Relaxed structures from a DFT study of interstitial Si in Ga2O3 (C2/m)

They can include metastable forms and reference structures, such as a clean host or a free molecule. Learned potentials proposed many of the starting structures, and made any amorphous part.

A periodic cell (Ga32O48Si, charge +4), relaxed in DD-RSH-CAM:
81
Lattice="7.5168 1.5199 -5.6385 -6.1282 7.5993 -0.0024 4.7396 7.5993 5.6432" pbc="T T T"
O 3.41 6.099 -5.274
Ga 5.22 2.962 -4.575
Ga 5.183 6.197 -4.529
O 1.1 7.629 -4.262
O 7.083 3.052 -4.212
Ga 2.058 6.104 -3.97
Ga 2.042 9.187 -3.993
O 4.886 4.58 -3.499
O 4.924 1.451 -3.444
O 4.906 7.715 -3.396
O 2.719 12.157 -2.274
O 2.508 6.099 -2.19
O 8.665 7.588 -2.207
O 2.36 9.179 -2.183
O 2.494 3.034 -2.075
Ga 5.487 4.65 -1.831
Ga -0.614 8.979 -1.772
Ga 5.461 7.632 -1.655
Ga -0.719 5.991 -1.617
Ga 5.527 10.65 -1.559
Ga 5.505 13.696 -1.545
O 6.453 6.103 -1.412
O 6.461 9.128 -1.368
O 0.292 7.494 -1.321
O 6.471 12.176 -1.315
O 0.245 4.414 -1.207
O 0.078 10.638 -1.205
Ga 2.191 1.433 -1.103
Ga 2.212 4.633 -1.069
Ga 8.346 6.116 -1.032
Ga 2.197 7.618 -1.049
Ga 8.36 9.087 -1.025
Ga 2.245 10.623 -0.977
O 4.137 4.608 -0.406
O 4.102 7.592 -0.371
O -1.987 9.079 -0.395
O 4.12 10.622 -0.369
O -1.897 3.035 -0.331
O -2.078 6.128 -0.343
O 10.204 9.073 -0.344
O 4.111 13.665 -0.328
Ga -1.325 10.648 0.276
O 2.049 12.151 0.273
O 2.059 6.008 0.408
O 8.16 7.549 0.376
O -4.084 7.717 0.382
O 2.063 9.077 0.359
O 8.163 10.646 0.399
Ga 0.015 3.086 0.592
O 1.89 3.067 0.669
Ga 3.933 6.124 1.025
Ga -2.199 7.602 1.013
Ga 3.977 9.088 0.992
Ga 3.986 12.165 0.998
Ga 3.928 15.149 1.054
O -0.455 4.635 1.402
O 5.824 6 1.403
O -0.309 7.649 1.44
O 5.855 9.127 1.42
O 5.859 12.144 1.444
O -0.094 10.627 1.546
Ga 6.792 7.569 1.64
Ga 0.648 6.065 1.676
Ga 6.851 10.636 1.732
Ga 0.86 12.198 1.722
Ga 0.849 9.048 1.762
O 3.524 10.628 2.073
O 3.651 7.597 2.217
Si -3.662 10.649 2.206
O 3.627 13.608 2.238
O 3.429 4.374 2.35
O -2.702 9.32 2.336
O 1.105 15.17 3.42
O 1.246 9.118 3.526
O 1.246 12.145 3.494
Ga 3.913 10.602 3.778
Ga 4.029 7.607 4.016
O -1.076 13.703 4.26
O 4.978 9.196 4.397
Ga 0.819 13.667 4.585
Ga 0.83 10.635 4.652

A periodic cell (Ga32O48Si, charge +3, net moment 1 μB), relaxed in DD-RSH-CAM:
81
Lattice="7.5168 1.5199 -5.6385 -6.1282 7.5993 -0.0024 4.7396 7.5993 5.6432" pbc="T T T"
O 3.419 6.082 -5.261
Ga 5.366 3.066 -4.657
Ga 5.325 6.056 -4.566
O 7.277 3.064 -4.328
O 1.125 7.593 -4.287
Ga 8.158 4.635 -3.957
Ga 2.047 6.049 -3.99
Ga 2.044 9.121 -3.917
O 5.035 1.516 -3.578
O 5.077 4.505 -3.397
O 5.021 7.584 -3.436
O 2.497 6.057 -2.211
O 8.554 7.659 -2.244
O 2.578 9.123 -2.175
O 2.485 12.177 -2.202
O 2.685 2.847 -2.149
Ga -2.051 9.093 -2.124
Ga 5.479 7.526 -1.681
Ga 5.466 10.643 -1.72
Ga 5.481 4.421 -1.607
Ga -0.641 6.204 -1.624
O 0.313 4.6 -1.413
O 6.39 12.169 -1.357
O 6.404 5.997 -1.329
O 6.357 9.098 -1.302
O 0.276 7.789 -1.208
O 0.278 10.439 -1.201
Ga 8.313 6.109 -1.079
Ga 2.204 7.579 -1.124
Ga 2.211 10.674 -1.094
Ga 2.201 4.603 -0.984
Ga 8.275 9.098 -0.986
Ga 1.804 1.531 -0.799
O 4.069 4.54 -0.357
O -2.054 6.112 -0.383
O 4.108 7.601 -0.364
O 10.202 9.092 -0.401
O 4.105 10.6 -0.364
O 4.091 13.674 -0.381
O -1.74 9.123 -0.315
Si -0.011 9.123 0.01
O 8.18 7.55 0.34
O 1.718 9.118 0.322
O 2.016 3.042 0.366
O 2.045 6.12 0.359
O -4.107 7.646 0.368
O 8.18 10.665 0.396
O 2.044 12.11 0.383
Ga 4.347 9.11 0.784
Ga 3.922 6.054 0.992
Ga 3.888 12.204 1.03
Ga 3.982 15.175 0.972
Ga -2.235 7.573 1.102
Ga -2.23 10.669 1.13
O -0.305 7.803 1.206
O -0.305 10.454 1.21
O -0.283 4.644 1.33
O 5.815 6.043 1.42
O 5.797 12.095 1.439
O 6.002 9.07 1.466
Ga 0.628 6.227 1.606
Ga 0.628 12.031 1.622
Ga 6.907 7.479 1.669
Ga 6.888 10.657 1.694
O 3.458 7.788 2.15
Ga 2.074 9.145 2.124
O 3.619 4.596 2.215
O -2.598 9.124 2.183
O 3.447 10.498 2.181
O 3.654 13.718 2.23
O 1.083 12.115 3.409
O 1.303 15.342 3.465
O 1.088 9.123 3.563
Ga 3.99 7.583 3.954
Ga 3.969 10.757 3.981
Ga -2.053 12.191 3.99
O 4.874 9.169 4.187
O -1.054 13.741 4.207
Ga 0.848 13.623 4.614
Ga 0.755 10.658 4.661
O 2.685 10.685 5.3

A periodic cell (Ga32O48Si, charge +2), relaxed in DD-RSH-CAM:
81
Lattice="7.5168 1.5199 -5.6385 -6.1282 7.5993 -0.0024 4.7396 7.5993 5.6432" pbc="T T T"
O 3.395 6.101 -5.263
Ga 5.198 3.037 -4.613
Ga 5.265 6.104 -4.583
O 7.525 3.031 -4.421
O 1.043 7.585 -4.208
Ga 2.057 6.08 -3.97
Ga 8.084 4.695 -3.751
Ga 2.058 8.996 -3.761
O 5.159 4.528 -3.448
O 4.946 7.634 -3.445
O 5.017 1.555 -3.347
O 2.732 3.245 -2.439
O 2.555 6.091 -2.208
O 8.667 7.611 -2.189
O 2.51 9.118 -2.061
O 2.547 12.195 -2.088
Ga 2.872 1.527 -1.693
Ga 5.406 7.592 -1.672
Ga 5.397 10.633 -1.692
Ga 5.411 4.55 -1.628
Ga -0.706 6.087 -1.647
Ga -0.418 9.119 -1.622
Ga 5.41 13.668 -1.643
O 0.265 4.534 -1.379
O 6.39 6.079 -1.365
O 6.373 9.117 -1.363
O 0.387 10.705 -1.379
O 6.383 12.144 -1.381
O 0.369 7.531 -1.336
Ga 2.186 4.576 -1.119
Ga 8.268 9.115 -1.052
Ga 8.317 6.117 -0.99
Ga 2.246 7.555 -0.963
Ga 2.24 10.673 -0.921
O 4.029 4.458 -0.365
O -2.092 6.146 -0.363
O -1.825 9.11 -0.403
O 4.099 7.574 -0.333
O 10.153 9.116 -0.274
O 4.102 10.639 -0.349
O 4.077 13.716 -0.343
Si 1.256 1.538 -0.152
O 8.138 7.608 0.344
O 8.121 10.637 0.333
O 2.052 6.034 0.369
O 2.052 9.116 0.421
O 2.049 12.185 0.421
O 1.827 3.018 0.498
O -4.271 7.635 0.464
Ga -2.116 7.593 1.038
Ga 3.897 6.039 1.071
Ga 3.915 9.106 1.062
Ga -2.135 10.634 1.057
Ga 3.914 12.192 1.054
Ga 3.885 15.194 1.086
O 5.786 6.016 1.336
O 5.796 12.197 1.331
O -0.347 4.642 1.389
O -0.252 7.607 1.388
O 5.813 9.102 1.441
O -0.258 10.63 1.374
Ga 6.747 7.532 1.548
Ga 6.734 10.675 1.544
Ga 0.72 6.101 1.674
Ga 0.719 9.123 1.704
Ga 0.695 12.148 1.684
O -2.517 9.107 2.143
O 3.594 4.52 2.21
O 3.569 7.574 2.206
O 3.593 10.645 2.187
O 3.615 13.682 2.227
O 1.317 15 3.227
O 1.15 9.113 3.47
O 1.119 12.129 3.456
Ga 3.872 7.522 3.982
Ga 3.876 10.711 3.958
O -1.128 13.698 4.264
O 4.71 9.118 4.407
Ga 0.79 13.654 4.538
Ga 0.755 10.635 4.602
O 2.626 10.676 5.312

A periodic cell (Ga32O48Si, charge +1, net moment 1 μB), relaxed in DD-RSH-CAM:
81
Lattice="7.5168 1.5199 -5.6385 -6.1282 7.5993 -0.0024 4.7396 7.5993 5.6432" pbc="T T T"
O 3.437 6.126 -5.28
Ga 5.324 6.033 -4.654
Ga 5.182 3.038 -4.575
O 7.038 3.14 -4.471
Ga 1.912 9.219 -4.423
O 1.083 7.619 -4.295
Ga 8.131 4.544 -3.998
Ga 2.123 6.125 -3.955
O 5.22 7.566 -3.577
O 4.97 1.499 -3.417
O 4.924 4.57 -3.447
O 4.759 10.511 -3.13
Si 3.286 9.895 -2.694
O 2.544 3.002 -2.173
O 2.511 6.002 -2.165
O 8.619 7.623 -2.215
O 2.413 12.278 -2.214
O 3.439 8.432 -2.111
Ga 5.366 4.604 -1.682
Ga -0.588 6.075 -1.705
Ga 5.259 7.633 -1.704
Ga -0.685 9.102 -1.657
Ga 5.389 13.694 -1.631
O 0.303 4.515 -1.38
O 6.315 6.128 -1.372
O 0.386 7.626 -1.406
Ga 5.587 10.648 -1.388
O 0.211 10.667 -1.367
O 6.401 9.059 -1.324
O 6.436 12.213 -1.345
Ga 2.201 1.47 -1.114
Ga 8.244 6.157 -1.055
Ga 2.18 4.508 -1.023
Ga 8.307 9.105 -1.047
Ga 2.267 7.465 -0.913
Ga 2.027 10.804 -0.845
O -1.992 6.073 -0.5
O 4.053 4.53 -0.36
O 10.165 9.094 -0.355
O 4.04 13.665 -0.364
O -2.013 9.087 -0.292
O 4.15 10.674 -0.243
O 4.14 7.489 -0.134
O -4.049 7.554 0.179
O 2.034 9.146 0.33
O 2.046 2.957 0.41
O 2.013 6.026 0.41
O 8.145 7.583 0.354
O 8.113 10.632 0.376
O 1.983 12.182 0.422
Ga -2.105 7.458 0.841
Ga -2.211 10.696 0.961
Ga 3.895 15.186 1.038
Ga 3.912 6.074 1.133
Ga 3.932 9.106 1.1
Ga 3.961 12.165 1.083
O -0.291 4.542 1.276
O -0.271 7.621 1.327
O 5.81 6.06 1.427
O 5.828 9.137 1.407
O -0.344 10.59 1.396
O 5.873 12.194 1.397
Ga 6.783 7.595 1.613
Ga 0.631 6.058 1.671
Ga 0.715 9.109 1.668
Ga 6.803 10.655 1.711
Ga 0.615 12.139 1.691
O 3.61 4.515 2.22
O 3.585 10.64 2.233
O 3.645 13.68 2.195
O 3.497 7.613 2.256
O 1.109 12.148 3.426
O 1.16 15.193 3.356
O 1.067 9.121 3.454
Ga 3.982 7.596 3.983
Ga 4.023 10.616 4.004
O 5.014 9.088 4.269
O -1.136 13.692 4.27
Ga 0.815 13.675 4.504
Ga 0.811 10.668 4.599
O 2.636 10.662 5.236

A periodic cell (Ga32O48Si), relaxed in DD-RSH-CAM:
81
Lattice="7.5168 1.5199 -5.6385 -6.1282 7.5993 -0.0024 4.7396 7.5993 5.6432" pbc="T T T"
O 3.471 6.102 -5.236
Ga 5.333 3.035 -4.616
Ga 5.318 6.102 -4.578
O 7.227 3.045 -4.371
O 1.144 7.632 -4.265
Ga 2.08 6.09 -4.011
Ga 2.107 9.165 -3.969
O 5.061 1.523 -3.46
O 5.046 4.565 -3.454
O 5.004 7.629 -3.431
Si 3.765 12.163 -2.796
O 2.592 3.016 -2.411
O 2.529 6.082 -2.238
O 8.593 7.589 -2.174
O 2.484 9.165 -2.167
O 2.383 12.196 -1.828
Ga 5.523 4.603 -1.707
Ga 5.417 7.689 -1.656
Ga -0.615 9.099 -1.713
Ga -0.678 6.061 -1.624
Ga 5.398 10.796 -1.589
Ga 5.431 13.54 -1.554
O 0.305 4.53 -1.411
O 0.318 7.577 -1.354
O 6.375 9.229 -1.392
O 6.382 6.162 -1.319
O 0.275 10.644 -1.319
O 6.602 12.156 -1.265
Ga 2.219 1.516 -1.222
Ga 2.238 4.516 -1.234
Ga 2.205 7.583 -1.052
Ga 8.319 9.147 -1.062
Ga 8.244 6.176 -0.837
Ga 2.136 10.591 -0.831
O -1.991 9.079 -0.471
O 4.133 4.572 -0.447
O -2.04 6.09 -0.365
O 4.059 7.604 -0.381
O 10.205 9.091 -0.386
O 4.05 10.587 -0.236
O 4.059 13.746 -0.249
O 2.117 3.022 -0.036
O -4.083 7.591 0.348
O 8.218 10.616 0.336
O 2.037 6.071 0.364
O 8.124 7.638 0.415
O 2.005 9.091 0.41
O 2.007 12.178 0.56
Ga -2.077 10.618 0.718
Ga 3.883 6.079 0.993
Ga -2.21 7.58 0.988
Ga 3.914 9.111 1.079
Ga 3.886 12.17 1.135
Ga 3.972 15.207 1.059
Ga 0.742 3.046 1.267
O -0.303 4.565 1.278
O 5.819 9.099 1.335
O 5.821 12.176 1.343
O 5.771 6.047 1.393
O -0.309 7.583 1.376
O -0.294 10.625 1.378
Ga 6.798 10.635 1.515
Ga 0.686 6.057 1.667
Ga 6.753 7.574 1.662
Ga 0.662 9.091 1.689
Ga 0.638 12.156 1.764
O 3.539 4.452 2.147
O -2.552 9.193 2.083
O 3.603 7.565 2.194
O 3.59 10.622 2.242
O 3.635 13.712 2.258
O 1.192 9.107 3.419
O 1.099 15.148 3.415
O 1.167 12.177 3.488
Ga 4.033 7.535 3.975
Ga 4.063 10.602 3.977
O 5.029 9.066 4.212
O -1.137 13.594 4.253
Ga 0.919 10.629 4.595
Ga 0.779 13.666 4.638
O 2.732 10.629 5.27

A periodic cell (Ga32O48Si, charge +1, net moment 1 μB), relaxed in DD-RSH-CAM:
81
Lattice="7.5168 1.5199 -5.6385 -6.1282 7.5993 -0.0024 4.7396 7.5993 5.6432" pbc="T T T"
O 3.432 6.087 -5.252
Ga 5.321 3.052 -4.589
Ga 5.304 6.057 -4.559
O 7.281 3.061 -4.321
O 1.07 7.636 -4.232
Ga 2.049 6.108 -4.013
Ga 8.118 4.672 -3.912
Ga 2.031 9.117 -3.844
O 4.836 1.556 -3.475
O 5.111 4.519 -3.381
O 5.024 7.583 -3.444
O 2.73 3.184 -2.347
O 2.511 6.125 -2.241
O 8.478 7.618 -2.243
O 2.488 12.169 -2.189
Ga 3.703 1.525 -2.071
O 2.623 9.136 -2.15
Ga 5.462 10.64 -1.782
Ga 5.526 7.508 -1.705
Ga 5.472 4.397 -1.583
Ga -0.633 6.259 -1.618
O 0.343 4.674 -1.357
O 6.393 9.114 -1.373
O 6.452 12.116 -1.408
O 6.416 5.968 -1.341
O 0.319 7.789 -1.224
O 0.31 10.462 -1.221
Ga 2.238 4.623 -1.083
Ga 8.329 6.09 -1.055
Ga 2.25 7.6 -1.067
Ga 8.333 9.127 -1.094
Ga 2.236 10.667 -1.042
Ga 1.655 1.519 -0.584
O -2.058 6.12 -0.391
O 4.164 7.542 -0.419
O 4.144 10.674 -0.445
O 4.096 13.687 -0.378
O -2.042 3.109 -0.285
O 4.054 4.5 -0.347
O -1.714 9.116 -0.342
O 10.194 9.097 -0.283
Si -0.006 9.115 -0.023
O 2.066 6.107 0.339
O 8.181 7.532 0.3
O 1.668 9.122 0.279
O 8.196 10.686 0.28
O 1.961 3.088 0.416
O -4.153 7.572 0.435
O 2.041 12.142 0.373
Ga 4.398 9.121 0.684
Ga 3.884 6.005 1.121
Ga -2.221 7.549 1.059
Ga -2.225 10.631 1.074
Ga 3.868 12.257 1.119
Ga 3.911 15.238 1.05
O -0.32 7.769 1.174
O -0.318 10.445 1.182
O -0.298 4.675 1.344
O 5.801 5.972 1.382
O 6.109 9.083 1.371
O 5.796 12.172 1.358
Ga 0.671 6.252 1.593
Ga 6.88 7.424 1.584
Ga 6.884 10.728 1.56
Ga 0.645 11.971 1.619
Ga 2.529 9.124 2.036
O -2.611 9.09 2.132
O 3.632 4.466 2.247
O 3.675 13.797 2.246
O 3.275 7.219 2.434
O 3.275 11.021 2.423
O 1.33 15.068 3.315
O 1.349 9.105 3.443
O 1.006 12.106 3.411
Ga -2.036 12.132 4.016
Ga 3.975 7.497 4.06
Ga 3.985 10.836 4.056
O 4.789 9.158 4.189
O -1.052 13.671 4.327
Ga 0.84 10.606 4.556
Ga 0.85 13.612 4.563

A periodic cell (Ga32O48Si, charge +3, net moment 1 μB), relaxed in DD-RSH-CAM:
81
Lattice="7.5168 1.5199 -5.6385 -6.1282 7.5993 -0.0024 4.7396 7.5993 5.6432" pbc="T T T"
O 3.419 6.081 -5.282
Ga 5.227 2.951 -4.565
Ga 5.181 6.172 -4.519
O 1.108 7.626 -4.276
O 7.096 3.022 -4.22
Ga 2.058 6.099 -3.986
Ga 2.07 9.171 -3.999
O 4.923 4.564 -3.478
O 4.932 1.454 -3.426
O 4.901 7.703 -3.413
O 2.674 12.16 -2.257
O 2.521 6.11 -2.211
O 8.672 7.588 -2.208
O 2.418 9.17 -2.199
O 2.49 3.032 -2.087
Ga 5.504 4.61 -1.782
Ga 5.464 7.624 -1.675
Ga -0.599 9.035 -1.738
Ga -0.699 6.013 -1.628
Ga 5.516 10.641 -1.547
Ga 5.507 13.691 -1.536
O 6.451 6.101 -1.403
O 6.462 9.123 -1.375
O 0.302 7.521 -1.326
O 6.47 12.166 -1.312
O 0.269 4.443 -1.225
O 0.19 10.642 -1.239
Ga 2.2 1.413 -1.133
Ga 2.218 4.645 -1.096
Ga 2.205 7.631 -1.071
Ga 8.338 6.122 -1.019
Ga 8.366 9.088 -1.036
Ga 2.194 10.623 -0.99
O 4.129 4.602 -0.407
O -2.07 6.108 -0.362
O 4.108 7.604 -0.386
O -1.994 9.082 -0.397
O 4.103 10.632 -0.366
O -1.858 3.032 -0.317
O 10.207 9.077 -0.347
O 4.112 13.672 -0.326
O 2.058 12.171 0.292
O 2.068 6.019 0.395
O 8.164 7.562 0.371
O -4.071 7.699 0.363
O 2.068 9.079 0.354
O 8.173 10.652 0.392
Ga -1.554 10.647 0.487
Ga -0.002 3.086 0.653
O 1.869 3.068 0.703
Ga 3.942 6.169 0.981
Ga -2.185 7.56 0.971
Ga 3.967 9.113 0.992
Ga 3.969 12.169 1.004
Ga 3.932 15.157 1.064
O -0.453 4.654 1.411
O 5.815 6.009 1.395
O -0.311 7.642 1.434
O 5.856 9.131 1.406
O 5.855 12.143 1.435
O -0.095 10.625 1.51
Ga 6.792 7.572 1.625
Ga 0.67 6.072 1.67
Ga 0.838 9.053 1.739
Ga 6.855 10.638 1.72
Ga 0.842 12.196 1.704
O 3.536 10.636 2.091
O 3.647 7.609 2.204
Si -3.703 10.647 2.238
O 3.638 13.622 2.233
O -2.715 9.339 2.349
O 3.418 4.347 2.367
O 1.118 15.15 3.399
O 1.235 9.114 3.511
O 1.226 12.133 3.482
Ga 3.965 10.608 3.793
Ga 4.028 7.602 4.003
O -1.072 13.698 4.253
O 5.001 9.168 4.36
Ga 0.831 10.625 4.635
Ga 0.825 13.653 4.566

A periodic cell (Ga32O48Si, charge +2), relaxed in r2SCAN:
81
Lattice="7.5168 1.5199 -5.6385 -6.1282 7.5993 -0.0024 4.7396 7.5993 5.6432" pbc="T T T"
O 3.386 6.107 -5.28
Ga 5.228 3.039 -4.598
Ga 5.257 6.113 -4.576
O 7.495 3.031 -4.433
O 1.037 7.586 -4.202
Ga 2.071 6.081 -3.962
Ga 2.074 8.995 -3.756
Ga 8.09 4.703 -3.748
O 5.133 4.545 -3.44
O 4.881 7.645 -3.442
O 4.986 1.552 -3.335
O 2.781 3.279 -2.445
O 2.626 6.093 -2.209
O 8.726 7.614 -2.185
O 2.593 9.125 -2.063
O 2.622 12.189 -2.097
Ga 2.883 1.53 -1.716
Ga 5.399 7.596 -1.678
Ga 5.381 10.634 -1.694
Ga 5.4 4.562 -1.623
Ga -0.715 6.081 -1.642
Ga -0.424 9.118 -1.613
Ga 5.401 13.664 -1.647
O 0.273 4.526 -1.391
O 6.41 6.086 -1.376
O 6.383 9.122 -1.366
O 0.402 10.714 -1.418
O 6.396 12.141 -1.394
O 0.384 7.525 -1.349
Ga 2.187 4.569 -1.117
Ga 8.327 6.118 -0.992
Ga 2.263 7.555 -0.97
Ga 8.282 9.12 -1.042
Ga 2.251 10.672 -0.927
O 4.032 4.46 -0.351
O -2.088 6.144 -0.351
O -1.828 9.113 -0.372
O 4.12 7.571 -0.31
O 10.166 9.109 -0.256
O 4.119 10.637 -0.32
O 4.087 13.718 -0.325
Si 1.251 1.537 -0.187
O 2.036 6.026 0.348
O 8.127 7.613 0.346
O 8.125 10.633 0.34
O -4.262 7.626 0.429
O 2.037 9.113 0.397
O 2.035 12.19 0.401
O 1.833 3.03 0.469
Ga -2.147 7.602 1.037
Ga 3.881 6.03 1.071
Ga 3.907 9.104 1.07
Ga -2.162 10.628 1.055
Ga 3.905 12.192 1.061
Ga 3.873 15.19 1.098
O 5.786 12.202 1.35
O -0.353 4.656 1.388
O 5.767 5.997 1.353
O -0.272 7.612 1.409
O -0.275 10.627 1.381
O 5.797 9.101 1.484
Ga 6.732 7.521 1.555
Ga 6.731 10.677 1.552
Ga 0.733 6.111 1.68
Ga 0.726 9.124 1.714
Ga 0.706 12.14 1.696
O 3.528 4.513 2.215
O 3.504 7.565 2.192
O -2.589 9.108 2.151
O 3.526 10.646 2.176
O 3.573 13.672 2.235
O 1.352 14.975 3.221
O 1.211 9.115 3.476
O 1.186 12.121 3.461
Ga 3.851 10.717 3.945
Ga 3.844 7.505 3.967
O -1.119 13.696 4.246
O 4.715 9.111 4.346
Ga 0.794 13.658 4.538
Ga 0.766 10.631 4.613
O 2.642 10.675 5.336
